Computed properties of LaZrSi (P4/nmm)

The starting structure is a calculated one from the Alexandria database (agm001014600).

How was it computed?
We optimised the atoms and lattice with plane-wave r2SCAN in our DFT code, keeping the symmetry. For comparison we relaxed it with PBEsol (our DFT code).

Computing times, on virtual CPUs of a shared AMD EPYC server
Method | k-points | One run
r2SCAN (our DFT code) | 9×9×5 | 49 s on 1 CPU
PBEsol (our DFT code) | 9×9×5 | 31 s on 1 CPU
LAK (VASP) | 9×9×5 | not given
mBEEF (VASP) | 9×9×5 | not given
HSE06 (our DFT code) | 7×7×4 | 80 s on 2 CPUs
One run is the wall time to compute the 6-atom cell from scratch, at fixed geometry with those k-points, plus any analysis of its bands, orbitals and charges, which differs between methods.

The plasma energy is the unscreened one, from the bands' slopes on the Fermi surface, which was sampled on a fine grid of its own, and not on the k-mesh. It is not the plasmon's energy, which is shifted by transitions between bands. Among metals that have been measured, Drude fits to optical data mostly come within 10% of such values for simple and noble metals. They are up to about 40% lower for transition metals and their compounds, and lower still for strongly correlated ones. The mean over directions is a root mean square. The product ρλ of resistivity and mean free path follows from the Fermi surface alone, which was sampled on a fine grid of its own, and not on the k-mesh. It assumes one mean free path λ for all electrons, and gives neither ρ nor λ by itself. The smaller it is, the less resistivity a thin film's or wire's surfaces add. As a guide to real films it is rough: among metals that have been measured, fits to resistivity against thickness match it for some, and are larger for most, at times tenfold. The mean over directions is a harmonic one, and can be far from the value in any one direction: here the values in the basal plane and along c differ by a factor of up to 1.8.

Where are the atoms?
{"space_group": "P4/nmm (No. 129, origin choice 1)", "abc_angstrom": [4.32, 4.32, 8.081], "angles": [90, 90, 90], "sites": [["Si", "2c", 0, 0.5, 0.2295], ["Zr", "2a", 0, 0, 0], ["La", "2c", 0.5, 0, 0.3554]]}

What does the calculation predict?
Method | Formation energy (eV/atom) | Volume per atom (Å³) | Drude plasma energy (mean over directions), in eV | Resistivity times mean free path, ρλ (mean over directions), in 10⁻¹⁶ Ω m²
r2SCAN | −0.642 | 25.13 | 2.75 | 17.2
PBEsol | −0.617 | 23.92 | 2.93 | 15.0

It has no band gap in r2SCAN, and the states at the Fermi level are mainly Zr d and La d. It has none in HSE06 either. MS-B86bl in the program VASP has no result, as it failed a test of convergence.

What is known of its stability?
At 0 K, PBEsol finds an imaginary vibration in a supercell of 108 atoms, which may only come from too few k-points.